Crystal record: V5CoPt4 (P4/mmm)

The starting structure is a calculated one from the Alexandria database (agm006112273).

Our DFT code relaxed the cell in r2SCAN, with our DFT code's soft PAW datasets, plane waves to 500 eV, Gaussian smearing of 0.1 eV. That geometry also served for the hybrid HSE06 (our DFT code). A copy was also relaxed with PBEsol (our DFT code) and the machine-learned potential SevenNet-0.

Computing times, on virtual CPUs of a shared AMD EPYC server
Method | k-points | One run
r2SCAN (our DFT code) | 11×11×2 | 61 s on 1 CPU
r2SCAN (VASP) | 11×11×2 | not given
PBEsol (our DFT code) | 11×11×2 | 43 s on 1 CPU
r2SCAN+rVV10 (our DFT code) | 11×11×2 | 37 s on 1 CPU
HSE06 (our DFT code) | 10×10×2 | 77 s on 6 CPUs
SevenNet-0 | n/a | under 1 s on 1 CPU
One run is the wall time to compute the 10-atom cell from scratch, at fixed geometry with those k-points, plus any analysis of its bands, orbitals and charges, which differs between methods.

The properties listed below are for a state with no moment on Co. HSE06 tends to make a metal's bands too wide and its moments too large, so a GGA is often nearer to measurement. The density of states is a broadened average over interpolated bands, and can be 20% or more from the value at the Fermi level itself.

Property | r2SCAN | HSE06 | PBEsol | SevenNet-0
Formation energy (eV/atom) | −0.491 | n/a | −0.491 | −0.463
Volume per atom (Å³) | 13.51 | n/a | 13.30 | 13.72
Bulk modulus (GPa) | n/a | n/a | 266 | 256
Density of states at E_F (states/eV per atom) | 0.77 | 0.57 | 0.85 | n/a
Shear modulus (GPa) | n/a | n/a | 142 | 64
Debye temperature from elasticity (K) | n/a | n/a | 452 | 309
Highest phonon at Γ (cm⁻¹) | n/a | n/a | 313 | 264

It has no band gap in r2SCAN, and the states at the Fermi level are mainly V d. It has none in HSE06 either.

At 0 K, PBEsol finds no imaginary vibration at the zone centre.

data_V5CoPt4
_symmetry_space_group_name_H-M 'P4/mmm'
_symmetry_Int_Tables_number 123
_cell_length_a 2.664
_cell_length_b 2.664
_cell_length_c 19.035
_cell_angle_alpha 90
_cell_angle_beta 90
_cell_angle_gamma 90
loop_
_atom_site_label
_atom_site_fract_x
_atom_site_fract_y
_atom_site_fract_z
V1 0 0 0
V2 0 0 0.2054
V3 0 0 0.4118
Co1 0.5 0.5 0.5
Pt1 0.5 0.5 0.1028
Pt2 0.5 0.5 0.3075